Relaxed structures: CaCuO2

Shear strain was applied to CaCuO2 between [001] and [100]. The strain is the decrease of the right angle between them, in hundredths of a radian. Only the atoms relaxed in the strained cells.

CaCuO2 (P4/mmm), relaxed in r2SCAN (our DFT code):
{"group": "P4/mmm", "cell": {"a": 3.834, "c": 3.163}, "sites": [["Ca", "1a", 0, 0, 0], ["Cu", "1d", 0.5, 0.5, 0.5], ["O", "2e", 0, 0.5, 0.5]]}

CaCuO2 (P4/mmm), relaxed in WC (Quantum ESPRESSO):
{"group": "P4/mmm", "cell": {"a": 3.826, "c": 3.145}, "sites": [["Ca", "1a", 0, 0, 0], ["Cu", "1d", 0.5, 0.5, 0.5], ["O", "2e", 0, 0.5, 0.5]]}

CaCuO2 (P4/mmm), relaxed in rMS-RPBEl (VASP):
{"group": "P4/mmm", "cell": {"a": 3.887, "c": 3.236}, "sites": [["Ca", "1a", 0, 0, 0], ["Cu", "1d", 0.5, 0.5, 0.5], ["O", "2e", 0, 0.5, 0.5]]}

CaCuO2 (P4/mmm), relaxed in LAK (VASP):
{"group": "P4/mmm", "cell": {"a": 3.888, "c": 3.199}, "sites": [["Ca", "1a", 0, 0, 0], ["Cu", "1d", 0.5, 0.5, 0.5], ["O", "2e", 0, 0.5, 0.5]]}

CaCuO2 (P4/mmm), relaxed in HSE06 (our DFT code):
{"group": "P4/mmm", "cell": {"a": 3.842, "c": 3.175}, "sites": [["Ca", "1a", 0, 0, 0], ["Cu", "1d", 0.5, 0.5, 0.5], ["O", "2e", 0, 0.5, 0.5]]}

CaCuO2 (P4/mmm), relaxed in BLYP (SIESTA):
{"group": "P4/mmm", "cell": {"a": 3.939, "c": 3.257}, "sites": [["Ca", "1a", 0, 0, 0], ["Cu", "1d", 0.5, 0.5, 0.5], ["O", "2e", 0, 0.5, 0.5]]}

CaCuO2 (P4/mmm), +1.8% shear strain between [001] and [100], relaxed in r2SCAN (our DFT code):
{"group": "P2/m", "cell": {"a": 3.163, "b": 3.834, "c": 3.834, "beta": 91.03}, "sites": [["Ca", "1a", 0, 0, 0], ["Cu", "1h", 0.5, 0.5, 0.5], ["O", "1e", 0.5, 0.5, 0], ["O", "1g", 0.5, 0, 0.5]]}

CaCuO2 (P4/mmm), +1.8% shear strain between [001] and [100], relaxed in PBEsol (VASP):
{"group": "P2/m", "cell": {"a": 3.152, "b": 3.825, "c": 3.825, "beta": 91.03}, "sites": [["Ca", "1a", 0, 0, 0], ["Cu", "1h", 0.5, 0.5, 0.5], ["O", "1e", 0.5, 0.5, 0], ["O", "1g", 0.5, 0, 0.5]]}

CaCuO2 (P4/mmm), +1.8% shear strain between [001] and [100], relaxed in WC (Quantum ESPRESSO):
{"group": "P2/m", "cell": {"a": 3.145, "b": 3.826, "c": 3.826, "beta": 91.03}, "sites": [["Ca", "1a", 0, 0, 0], ["Cu", "1h", 0.5, 0.5, 0.5], ["O", "1e", 0.5, 0.5, 0], ["O", "1g", 0.5, 0, 0.5]]}

CaCuO2 (P4/mmm), +1.8% shear strain between [001] and [100], relaxed in rMS-RPBEl (VASP):
{"group": "P2/m", "cell": {"a": 3.236, "b": 3.887, "c": 3.887, "beta": 91.03}, "sites": [["Ca", "1a", 0, 0, 0], ["Cu", "1h", 0.5, 0.5, 0.5], ["O", "1e", 0.5, 0.5, 0], ["O", "1g", 0.5, 0, 0.5]]}

CaCuO2 (P4/mmm), +1.8% shear strain between [001] and [100], relaxed in LAK (VASP):
{"group": "P2/m", "cell": {"a": 3.199, "b": 3.888, "c": 3.888, "beta": 91.03}, "sites": [["Ca", "1a", 0, 0, 0], ["Cu", "1h", 0.5, 0.5, 0.5], ["O", "1e", 0.5, 0.5, 0], ["O", "1g", 0.5, 0, 0.5]]}

CaCuO2 (P4/mmm), +1.8% shear strain between [001] and [100], relaxed in HSE06 (our DFT code):
{"group": "P2/m", "cell": {"a": 3.175, "b": 3.842, "c": 3.843, "beta": 91.03}, "sites": [["Ca", "1a", 0, 0, 0], ["Cu", "1h", 0.5, 0.5, 0.5], ["O", "1e", 0.5, 0.5, 0], ["O", "1g", 0.5, 0, 0.5]]}

CaCuO2 (P4/mmm), +1.8% shear strain between [001] and [100], relaxed in BLYP (SIESTA):
{"group": "P2/m", "cell": {"a": 3.257, "b": 3.939, "c": 3.939, "beta": 91.03}, "sites": [["Ca", "1a", 0, 0, 0], ["Cu", "1h", 0.5, 0.5, 0.5], ["O", "1e", 0.5, 0.5, 0], ["O", "1g", 0.5, 0, 0.5]]}

CaCuO2 (P4/mmm), +3.6% shear strain between [001] and [100], relaxed in r2SCAN (our DFT code):
{"group": "P2/m", "cell": {"a": 3.163, "b": 3.834, "c": 3.834, "beta": 92.06}, "sites": [["Ca", "1a", 0, 0, 0], ["Cu", "1h", 0.5, 0.5, 0.5], ["O", "1e", 0.5, 0.5, 0], ["O", "1g", 0.5, 0, 0.5]]}

CaCuO2 (P4/mmm), +3.6% shear strain between [001] and [100], relaxed in PBEsol (VASP):
{"group": "P2/m", "cell": {"a": 3.153, "b": 3.825, "c": 3.825, "beta": 92.06}, "sites": [["Ca", "1a", 0, 0, 0], ["Cu", "1h", 0.5, 0.5, 0.5], ["O", "1e", 0.5, 0.5, 0], ["O", "1g", 0.5, 0, 0.5]]}

CaCuO2 (P4/mmm), +3.6% shear strain between [001] and [100], relaxed in WC (Quantum ESPRESSO):
{"group": "P2/m", "cell": {"a": 3.146, "b": 3.826, "c": 3.827, "beta": 92.06}, "sites": [["Ca", "1a", 0, 0, 0], ["Cu", "1h", 0.5, 0.5, 0.5], ["O", "1e", 0.5, 0.5, 0], ["O", "1g", 0.5, 0, 0.5]]}

CaCuO2 (P4/mmm), +3.6% shear strain between [001] and [100], relaxed in rMS-RPBEl (VASP):
{"group": "P2/m", "cell": {"a": 3.236, "b": 3.887, "c": 3.887, "beta": 92.06}, "sites": [["Ca", "1a", 0, 0, 0], ["Cu", "1h", 0.5, 0.5, 0.5], ["O", "1e", 0.5, 0.5, 0], ["O", "1g", 0.5, 0, 0.5]]}

CaCuO2 (P4/mmm), +3.6% shear strain between [001] and [100], relaxed in LAK (VASP):
{"group": "P2/m", "cell": {"a": 3.2, "b": 3.888, "c": 3.888, "beta": 92.06}, "sites": [["Ca", "1a", 0, 0, 0], ["Cu", "1h", 0.5, 0.5, 0.5], ["O", "1e", 0.5, 0.5, 0], ["O", "1g", 0.5, 0, 0.5]]}

CaCuO2 (P4/mmm), +3.6% shear strain between [001] and [100], relaxed in HSE06 (our DFT code):
{"group": "P2/m", "cell": {"a": 3.175, "b": 3.842, "c": 3.843, "beta": 92.06}, "sites": [["Ca", "1a", 0, 0, 0], ["Cu", "1h", 0.5, 0.5, 0.5], ["O", "1e", 0.5, 0.5, 0], ["O", "1g", 0.5, 0, 0.5]]}

CaCuO2 (P4/mmm), +3.6% shear strain between [001] and [100], relaxed in BLYP (SIESTA):
{"group": "P2/m", "cell": {"a": 3.257, "b": 3.939, "c": 3.939, "beta": 92.06}, "sites": [["Ca", "1a", 0, 0, 0], ["Cu", "1h", 0.5, 0.5, 0.5], ["O", "1e", 0.5, 0.5, 0], ["O", "1g", 0.5, 0, 0.5]]}

CaCuO2 (P4/mmm), +5.4% shear strain between [001] and [100], relaxed in r2SCAN (our DFT code):
{"group": "P2/m", "cell": {"a": 3.164, "b": 3.834, "c": 3.835, "beta": 93.09}, "sites": [["Ca", "1a", 0, 0, 0], ["Cu", "1h", 0.5, 0.5, 0.5], ["O", "1e", 0.5, 0.5, 0], ["O", "1g", 0.5, 0, 0.5]]}

CaCuO2 (P4/mmm), +5.4% shear strain between [001] and [100], relaxed in PBEsol (VASP):
{"group": "P2/m", "cell": {"a": 3.153, "b": 3.825, "c": 3.826, "beta": 93.09}, "sites": [["Ca", "1a", 0, 0, 0], ["Cu", "1h", 0.5, 0.5, 0.5], ["O", "1e", 0.5, 0.5, 0], ["O", "1g", 0.5, 0, 0.5]]}

CaCuO2 (P4/mmm), +5.4% shear strain between [001] and [100], relaxed in WC (Quantum ESPRESSO):
{"group": "P2/m", "cell": {"a": 3.146, "b": 3.826, "c": 3.828, "beta": 93.09}, "sites": [["Ca", "1a", 0, 0, 0], ["Cu", "1h", 0.5, 0.5, 0.5], ["O", "1e", 0.5, 0.5, 0], ["O", "1g", 0.5, 0, 0.5]]}

CaCuO2 (P4/mmm), +5.4% shear strain between [001] and [100], relaxed in rMS-RPBEl (VASP):
{"group": "P2/m", "cell": {"a": 3.237, "b": 3.887, "c": 3.888, "beta": 93.09}, "sites": [["Ca", "1a", 0, 0, 0], ["Cu", "1h", 0.5, 0.5, 0.5], ["O", "1e", 0.5, 0.5, 0], ["O", "1g", 0.5, 0, 0.5]]}

CaCuO2 (P4/mmm), +5.4% shear strain between [001] and [100], relaxed in LAK (VASP):
{"group": "P2/m", "cell": {"a": 3.2, "b": 3.888, "c": 3.889, "beta": 93.09}, "sites": [["Ca", "1a", 0, 0, 0], ["Cu", "1h", 0.5, 0.5, 0.5], ["O", "1e", 0.5, 0.5, 0], ["O", "1g", 0.5, 0, 0.5]]}

CaCuO2 (P4/mmm), +5.4% shear strain between [001] and [100], relaxed in HSE06 (our DFT code):
{"group": "P2/m", "cell": {"a": 3.176, "b": 3.842, "c": 3.844, "beta": 93.09}, "sites": [["Ca", "1a", 0, 0, 0], ["Cu", "1h", 0.5, 0.5, 0.5], ["O", "1e", 0.5, 0.5, 0], ["O", "1g", 0.5, 0, 0.5]]}

CaCuO2 (P4/mmm), +5.4% shear strain between [001] and [100], relaxed in BLYP (SIESTA):
{"group": "P2/m", "cell": {"a": 3.258, "b": 3.939, "c": 3.94, "beta": 93.09}, "sites": [["Ca", "1a", 0, 0, 0], ["Cu", "1h", 0.5, 0.5, 0.5], ["O", "1e", 0.5, 0.5, 0], ["O", "1g", 0.5, 0, 0.5]]}
